Relaxed structures: ZrSnS4

In ZrSnS4, a fraction x of the Zr atoms was replaced by Hf. Every composition used one cell of 24 atoms with 4 of these sites, and the atoms and the lattice relaxed.

HfZr3Sn4S16 (P2/m), relaxed in PBEsol (VASP):
{"group": "P2/m", "cell": {"a": 7.265, "b": 7.292, "c": 10.438, "beta": 90.18}, "sites": [["Hf", "1c", 0, 0, 0.5], ["S", "2m", 0.003, 0, 0.7466], ["S", "2m", 0.4952, 0, 0.7492], ["S", "2n", 0.0032, 0.5, 0.7506], ["S", "2n", 0.4952, 0.5, 0.7507], ["S", "4o", 0.2477, 0.2431, 0.4981], ["S", "4o", 0.25, 0.2553, 0.001], ["Sn", "4o", 0.2492, 0.2502, 0.7494], ["Zr", "1b", 0, 0.5, 0], ["Zr", "1e", 0.5, 0.5, 0], ["Zr", "1g", 0.5, 0, 0.5]]}

Hf3ZrSn4S16 (P2/m), relaxed in PBEsol (VASP):
{"group": "P2/m", "cell": {"a": 7.23, "b": 7.296, "c": 10.407, "beta": 90.18}, "sites": [["Hf", "1c", 0, 0, 0.5], ["Hf", "1e", 0.5, 0.5, 0], ["Hf", "1g", 0.5, 0, 0.5], ["S", "2m", 0.0035, 0, 0.7472], ["S", "2m", 0.4981, 0, 0.7472], ["S", "2n", 0.0037, 0.5, 0.7501], ["S", "2n", 0.4981, 0.5, 0.7527], ["S", "4o", 0.25, 0.2422, 0.4977], ["S", "4o", 0.2522, 0.2562, 0.0014], ["Sn", "4o", 0.2507, 0.2501, 0.7494], ["Zr", "1b", 0, 0.5, 0]]}
